Computed properties of Mg2HgZn3Te6 (P3m1)

The starting structure is that of ZnTe (F-43m), with 1/3 of the Zn replaced by Mg and 1/6 of the Zn replaced by Hg in one ordered arrangement.

How was it computed?
We optimised the atoms and lattice with plane-wave PBEsol in VASP, keeping the symmetry. We then ran the hybrid HSE06@PBE (GPAW) on the result. For comparison we relaxed it with the machine-learned potential PET-MAD-S 1.6.

Computing times, on virtual CPUs of a shared server
Method | k-points | One run
PBEsol (VASP) | 7×7×1 | not given
GLLB-SC (GPAW) | 7×7×1 | 87 s on 2 CPUs
HSE06@PBE (GPAW) | 4×4×1 | 2.2 min on 4 CPUs
PET-MAD-S 1.6 | n/a | under 1 s on 1 CPU
One run is the wall time to compute the 12-atom cell from scratch, at fixed geometry with those k-points, plus any analysis of its bands, orbitals and charges, which differs between methods.

Spin-orbit coupling is left out of the properties listed below, though the crystal holds Hg and Te.

Where are the atoms?
Trigonal, P3m1 (No. 156), with a = 4.425 Å, c = 21.800 Å
Mg 1a (0, 0, 0.7538), 1c (2/3, 1/3, 0.0868)
Zn 1b (1/3, 2/3, 0.9195), 1b (1/3, 2/3, 0.4096), 1a (0, 0, 0.2523)
Te 1a (0, 0, 0.8821), 1c (2/3, 1/3, 0.7079), 1b (1/3, 2/3, 0.5301), 1a (0, 0, 0.3731), 1c (2/3, 1/3, 0.2150), 1b (1/3, 2/3, 0.0403)
Hg 1c (2/3, 1/3, 0.5796)

What is known of its stability?
At 0 K, PET-MAD-S 1.6 finds no imaginary vibration in a supercell of 48 atoms.

What does the calculation predict?
Property | Method and value
Band gap (eV) | PBEsol gives 0.51, HSE06@PBE gives 1.35
Formation energy (eV/atom) | PBEsol gives −0.474, PET-MAD-S 1.6 gives −0.675
Volume per atom (Å³) | PBEsol gives 30.80, PET-MAD-S 1.6 gives 31.33
Bulk modulus (GPa) | PET-MAD-S 1.6 gives 41
Harmonic-mean electron mass (m_e) | PBEsol gives 0.068
Harmonic-mean hole mass (m_e) | PBEsol gives 0.20

In PBEsol the gap is direct; the valence edge is mainly Te p; the conduction edge is mainly Te s and Zn s.